Relaxed structures: Ag2GaAlSe4

In Ag2GaAlSe4, one Ga atom in 4 was replaced by Ge, Cd or Hg. All runs used one cell of 32 atoms, in which the atoms and the lattice relaxed.

Ag2GaAlSe4 (I-4), relaxed in PBEsol (GPAW):
{"group": "I-4", "cell": {"a": 5.923, "c": 11.082}, "sites": [["Ag", "2a", 0, 0, 0], ["Ag", "2d", 0, 0.5, 0.75], ["Al", "2b", 0, 0, 0.5], ["Ga", "2c", 0, 0.5, 0.25], ["Se", "8g", 0.2234, 0.2484, 0.3762]]}

Ge substituting for Ga in Ag2GaAlSe4 (I-4), 1 in 4, relaxed in PBEsol (GPAW):
{"group": "I-4", "cell": {"a": 8.388, "c": 22.298}, "sites": [["Ag", "4e", 0, 0, 0.2477], ["Ag", "4f", 0, 0.5, 0.0018], ["Ag", "8g", 0.2469, 0.7514, 0.1249], ["Al", "8g", 0.2434, 0.2477, 0.6264], ["Ga", "2b", 0, 0, 0.5], ["Ga", "2c", 0, 0.5, 0.25], ["Ga", "2d", 0, 0.5, 0.75], ["Ge", "2a", 0, 0, 0], ["Se", "8g", 0.0089, 0.26, 0.6885], ["Se", "8g", 0.0137, 0.7639, 0.4364], ["Se", "8g", 0.0163, 0.7529, 0.9353], ["Se", "8g", 0.0173, 0.2641, 0.1863]]}

Cd substituting for Ga in Ag2GaAlSe4 (I-4), 1 in 4, spin-polarized, relaxed in PBEsol (GPAW):
{"group": "I-4", "cell": {"a": 8.36, "c": 22.495}, "sites": [["Ag", "4e", 0, 0, 0.2434], ["Ag", "4f", 0, 0.5, 0.501], ["Ag", "8g", 0.2452, 0.2457, 0.3735], ["Al", "8g", 0.2426, 0.2504, 0.6261], ["Cd", "2a", 0, 0, 0], ["Ga", "2b", 0, 0, 0.5], ["Ga", "2c", 0, 0.5, 0.25], ["Ga", "2d", 0, 0.5, 0.75], ["Se", "8g", 0.0122, 0.7496, 0.9316], ["Se", "8g", 0.0122, 0.2557, 0.6909], ["Se", "8g", 0.015, 0.2666, 0.1851], ["Se", "8g", 0.0154, 0.7619, 0.4372]]}

Hg substituting for Ga in Ag2GaAlSe4 (I-4), 1 in 4, relaxed in PBEsol (GPAW):
{"group": "I-4", "cell": {"a": 8.344, "c": 22.621}, "sites": [["Ag", "4e", 0, 0, 0.2432], ["Ag", "4f", 0, 0.5, 0.5017], ["Ag", "8g", 0.2419, 0.2447, 0.3727], ["Al", "8g", 0.2429, 0.2502, 0.6263], ["Ga", "2b", 0, 0, 0.5], ["Ga", "2c", 0, 0.5, 0.25], ["Ga", "2d", 0, 0.5, 0.75], ["Hg", "2a", 0, 0, 0], ["Se", "8g", 0.0097, 0.7478, 0.9305], ["Se", "8g", 0.0133, 0.2554, 0.6912], ["Se", "8g", 0.0148, 0.2669, 0.1851], ["Se", "8g", 0.0163, 0.7613, 0.4376]]}
